Crystal record: Cr4FeCoAl6 (Amm2)

This crystal was modelled from Fe5CoAl6 (Cmmm) by replacing 80% of the Fe by Ru in an ordered pattern, then replacing Ru by Cr.

How was it computed?
PBEsol: plane-wave DFT (our DFT code), gave the structure
PET-OMat-S: machine-learned potential, relaxed for itself

Computing times, on virtual CPUs of a shared AMD EPYC server
Method | k-points | One run
PBEsol (our DFT code) | 8×8×6 | 1.9 min on 2 CPUs
r2SCAN (VASP) | 8×8×6 | not given
PET-OMat-S | n/a | under 1 s on 1 CPU
PBEsol+DMFT (w2dynamics) | 8×6×8 | not given
One run is the wall time to compute the 12-atom cell from scratch, at fixed geometry with those k-points, plus any analysis of its bands, orbitals and charges, which differs between methods. DMFT's k-points and times are for primitive cells, which can have fewer atoms, and one run covers its bands and all the iterations of its loop.

The density of states is a broadened average over interpolated bands, and can be 20% or more from the value at the Fermi level itself. Bulk Cr4FeCoAl6 was computed with parallel spins. At its relaxed geometry under PBEsol, the lower of two antiparallel starts ends about 25 meV per magnetic atom lower, so the moment, gap and stability given are not the ground state's.

Where are the atoms?
Orthorhombic, Amm2 (No. 38), with a = 5.886 Å, b = 4.153 Å, c = 12.544 Å
Al 4c (0.256, 0, 0.5004), 4c (0.250, 0, 0.1641), 4c (0.252, 0, 0.8356)
Cr 2a (0, 0, 0.0020), 2a (0, 0, 0.3298), 2b (1/2, 0, 0.3336), 2b (1/2, 0, 0.6675)
Fe 2a (0, 0, 0.6651)
Co 2b (1/2, 0, 0.0016)

What is known of its stability?
At 0 K, PET-OMat-S finds no imaginary vibration at the zone centre.

What does the calculation predict?
Property | Method and value
Formation energy (eV/atom) | PBEsol gives −0.126, PET-OMat-S gives −0.159
Spin moment per atom (μB) | PBEsol gives 0.93
Volume per atom (Å³) | PBEsol gives 12.78, PET-OMat-S gives 13.11
Bulk modulus (GPa) | PET-OMat-S gives 139
Density of states within 0.4 eV of E_F (states/eV per atom) | PBEsol gives 0.62

It has no band gap in PBEsol, and the states at the Fermi level are mainly Cr d and Fe d. The hybrid HSE06 in our DFT code has no result, as its electronic state failed the program's own checks. Dynamical mean-field theory (PBEsol+DMFT in w2dynamics; U = 7.3 eV and J = 0.88 eV on Co d; U = 4.5 eV and J = 0.7 eV on Cr d; U = 6.6 eV and J = 0.82 eV on Fe d) describes the paramagnet at 600 K. Such results depend on U and J. The paramagnet is a bad metal, in which d electrons of Cr scatter too strongly to form quasiparticles, so it has no mass enhancement. It has unscreened d moments of up to 2.8 μB.